Relaxed structures: Sr3MoO6

Hydrostatic pressure was applied to Sr3MoO6. The atoms and the lattice relaxed at each pressure.

Sr3MoO6 (C2/m), at 5 GPa, relaxed in HSE06 (VASP):
{"group": "C2/m", "cell": {"a": 9.93, "b": 5.795, "c": 5.917, "beta": 123.55}, "sites": [["Mo", "2d", 0, 0.5, 0.5], ["O", "4i", 0.2125, 0.5, 0.8213], ["O", "8j", 0.0639, 0.2704, 0.3479], ["Sr", "2a", 0, 0, 0], ["Sr", "4i", 0.2443, 0, 0.725]]}

Sr3MoO6 (C2/m), at 5 GPa, relaxed in PBEsol (GPAW):
{"group": "C2/m", "cell": {"a": 9.865, "b": 5.756, "c": 5.908, "beta": 123.36}, "sites": [["Mo", "2d", 0, 0.5, 0.5], ["O", "4i", 0.2136, 0.5, 0.8245], ["O", "8j", 0.0661, 0.2681, 0.3488], ["Sr", "2a", 0, 0, 0], ["Sr", "4i", 0.244, 0, 0.7246]]}

Sr3MoO6 (C2/m), at 5 GPa, relaxed in r2SCAN (VASP):
{"group": "C2/m", "cell": {"a": 9.948, "b": 5.798, "c": 5.946, "beta": 123.56}, "sites": [["Mo", "2d", 0, 0.5, 0.5], ["O", "4i", 0.2137, 0.5, 0.8227], ["O", "8j", 0.0644, 0.2691, 0.3478], ["Sr", "2a", 0, 0, 0], ["Sr", "4i", 0.2442, 0, 0.726]]}

Sr3MoO6 (C2/m), at 10 GPa, relaxed in HSE06 (VASP):
{"group": "C2/m", "cell": {"a": 9.806, "b": 5.708, "c": 5.878, "beta": 123.59}, "sites": [["Mo", "2d", 0, 0.5, 0.5], ["O", "4i", 0.214, 0.5, 0.8233], ["O", "8j", 0.0646, 0.2685, 0.348], ["Sr", "2a", 0, 0, 0], ["Sr", "4i", 0.2443, 0, 0.7276]]}

Sr3MoO6 (C2/m), at 10 GPa, relaxed in PBEsol (GPAW):
{"group": "C2/m", "cell": {"a": 9.737, "b": 5.663, "c": 5.872, "beta": 123.36}, "sites": [["Mo", "2d", 0, 0.5, 0.5], ["O", "4i", 0.2148, 0.5, 0.8262], ["O", "8j", 0.067, 0.2661, 0.3492], ["Sr", "2a", 0, 0, 0], ["Sr", "4i", 0.2439, 0, 0.7274]]}

Sr3MoO6 (C2/m), at 10 GPa, relaxed in r2SCAN (VASP):
{"group": "C2/m", "cell": {"a": 9.824, "b": 5.708, "c": 5.908, "beta": 123.59}, "sites": [["Mo", "2d", 0, 0.5, 0.5], ["O", "4i", 0.215, 0.5, 0.8246], ["O", "8j", 0.0652, 0.2672, 0.348], ["Sr", "2a", 0, 0, 0], ["Sr", "4i", 0.2442, 0, 0.7285]]}

Sr3MoO6 (C2/m), at 20 GPa, relaxed in HSE06 (VASP):
{"group": "C2/m", "cell": {"a": 9.596, "b": 5.553, "c": 5.822, "beta": 123.52}, "sites": [["Mo", "2d", 0, 0.5, 0.5], ["O", "4i", 0.2156, 0.5, 0.8261], ["O", "8j", 0.0664, 0.265, 0.349], ["Sr", "2a", 0, 0, 0], ["Sr", "4i", 0.2444, 0, 0.7318]]}

Sr3MoO6 (C2/m), at 20 GPa, relaxed in PBEsol (GPAW):
{"group": "C2/m", "cell": {"a": 9.518, "b": 5.499, "c": 5.82, "beta": 123.18}, "sites": [["Mo", "2d", 0, 0.5, 0.5], ["O", "4i", 0.2159, 0.5, 0.8284], ["O", "8j", 0.0691, 0.2623, 0.3506], ["Sr", "2a", 0, 0, 0], ["Sr", "4i", 0.2438, 0, 0.7319]]}

Sr3MoO6 (C2/m), at 20 GPa, relaxed in r2SCAN (VASP):
{"group": "C2/m", "cell": {"a": 9.613, "b": 5.552, "c": 5.853, "beta": 123.5}, "sites": [["Mo", "2d", 0, 0.5, 0.5], ["O", "4i", 0.2163, 0.5, 0.8272], ["O", "8j", 0.0672, 0.2636, 0.3492], ["Sr", "2a", 0, 0, 0], ["Sr", "4i", 0.2445, 0, 0.7328]]}
